Crystal record: BaSr2LaRuZnO8 (Amm2)

This crystal was modelled from Sr3LaRuZnO8 (Amm2) by replacing 33.3% of the Sr by Ba in an ordered pattern.

Structure relaxed by HSE06 in the program VASP. Relaxed separately: r2SCAN (VASP), the machine-learned potential SevenNet-0 and PBEsol (Quantum ESPRESSO).

Computing times, on virtual CPUs of a shared AMD EPYC server
Method | k-points | One run
HSE06 (VASP) | 2×2×2 | not given
PBEsol (Quantum ESPRESSO) | 5×5×5 | 8.2 min on 8 CPUs
r2SCAN (VASP) | 5×5×5 | not given
SevenNet-0 | n/a | under 1 s on 1 CPU
One run is the wall time to compute the 14-atom cell from scratch, at fixed geometry with those k-points, plus any analysis of its bands, orbitals and charges, which differs between methods. Semilocal runs correct the energies, forces and stresses of HSE06 (VASP) for a coarse k-mesh, and a single run's time leaves them out.

The HSE06 k-mesh is coarse, which can put its gap about 0.1 eV off. The spins were started parallel, and another order may lie lower.

data_BaSr2LaRuZnO8
_symmetry_space_group_name_H-M 'Amm2'
_symmetry_Int_Tables_number 38
_cell_length_a 5.569
_cell_length_b 5.605
_cell_length_c 12.793
_cell_angle_alpha 90
_cell_angle_beta 90
_cell_angle_gamma 90
loop_
_atom_site_label
_atom_site_fract_x
_atom_site_fract_y
_atom_site_fract_z
O1 0 0 0.5137
O2 0 0 0.2041
O3 0.5 0 0.69
O4 0.5 0 0.0412
O5 0.2467 0.2375 0.3544
Zn1 0.5 0 0.8537
Ba1 0 0 0.0035
Sr1 0 0 0.7166
Sr2 0.5 0 0.5028
Ru1 0 0 0.36
La1 0.5 0 0.2176

Zn has 6 O at 2.04 to 2.40 Å; Ru has 6 O at 1.91 to 1.99 Å.

Property | HSE06 | r2SCAN | SevenNet-0 | PBEsol
Band gap (eV) | 2.55 | 1.29 | n/a | 0.53
Formation energy (eV/atom) | −2.411 | −2.601 | −2.307 | −2.375
Spin moment per atom (μB) | 0.21 | 0.21 | n/a | 0.21
Volume per atom (Å³) | 14.26 | 14.33 | 14.76 | 14.04
Harmonic-mean hole mass (m_e) | n/a | 3.46 | n/a | n/a

In HSE06 the conduction edge is mainly Ru d. PBEsol+DMFT in the program w2dynamics has no result, as its self-consistent loop didn't settle.

At 0 K, SevenNet-0 finds it unstable, with imaginary vibration at the zone centre (down to 116i cm⁻¹).